Relaxed structures: HfB2

In HfB2, a fraction x of the Hf atoms was replaced by Al. Every composition used one cell of 12 atoms with 4 of these sites, and the atoms and the lattice relaxed.

HfAlB4 (Pmmm), relaxed in PBEsol (VASP):
{"group": "Pmmm", "cell": {"a": 3.078, "b": 3.36, "c": 5.279}, "sites": [["Al", "1a", 0, 0, 0], ["B", "2r", 0, 0.5, 0.3282], ["B", "2t", 0.5, 0.5, 0.163], ["Hf", "1d", 0.5, 0, 0.5]]}

HfAlB4 (Pmmm), relaxed in LDA (ABINIT):
{"group": "Pmmm", "cell": {"a": 3.05, "b": 3.328, "c": 5.234}, "sites": [["Al", "1a", 0, 0, 0], ["B", "2r", 0, 0.5, 0.3281], ["B", "2t", 0.5, 0.5, 0.163], ["Hf", "1d", 0.5, 0, 0.5]]}
